Crystal record: SrLaAsS (R3m)

The starting structure is a calculated one from the Alexandria database (agm005213504).

Our DFT code relaxed the cell in r2SCAN, with our DFT code's soft PAW datasets, plane waves to 500 eV, Gaussian smearing of 0.02 eV. That geometry also served for the hybrid HSE06 (our DFT code). A copy was also relaxed with PBEsol (our DFT code) and the machine-learned potential MACE-MPA-0.

Computing times, on virtual CPUs of a shared AMD EPYC server
Method | k-points | One run
r2SCAN (our DFT code) | 7×7×7 | 45 s on 1 CPU
PBEsol (our DFT code) | 7×7×7 | 22 s on 1 CPU
r2SCAN+D3(BJ)-ATM (our DFT code) | 7×7×7 | 26 s on 1 CPU
HLE17 (VASP) | 7×7×7 | not given
HSE06 (our DFT code) | 4×4×4 | 49 s on 1 CPU
M06-SX (VASP) | 4×4×4 | not given
MACE-MPA-0 | n/a | under 1 s on 1 CPU
One run is the wall time to compute the 4-atom cell from scratch, at fixed geometry with those k-points, plus any analysis of its bands, orbitals and charges, which differs between methods.

The formation energy's elemental references include the S8 molecule.

The crystal is trigonal (R3m). Its primitive cell in JSON:
{"lattice_angstrom": [[-2.1782, 0.0, 3.7728], [-4.3564, 0.0, 0.0], [2.1782, -7.0745, -1.2576]], "species": ["S", "As", "Sr", "La"], "fractional": [[0.7527, 0.7527, 0.2581], [0.2447, 0.2447, 0.7341], [0.0, 0.0, 0.9999], [0.5014, 0.5014, 0.5042]]}

Sr has 3 As at 3.14 and 3 S at 3.11 Å; La has 3 As at 3.00 and 3 S at 3.06 Å.

Property | r2SCAN | HSE06 | PBEsol | MACE-MPA-0
Band gap (eV) | 1.06 | 1.31 | 0.57 | n/a
Formation energy (eV/atom) | −2.095 | n/a | −1.801 | −1.794
Volume per atom (Å³) | 29.07 | n/a | 27.90 | 29.02
Mean static permittivity | 19.7 | n/a | n/a | n/a
Bulk modulus (GPa) | n/a | n/a | 58 | 53
Harmonic-mean electron mass (m_e) | 0.365 | n/a | 0.307 | n/a

In r2SCAN the gap is indirect; the valence edge is mainly As p; the conduction edge is mainly La d and Sr d.

At 0 K, r2SCAN finds no imaginary vibration at the zone centre.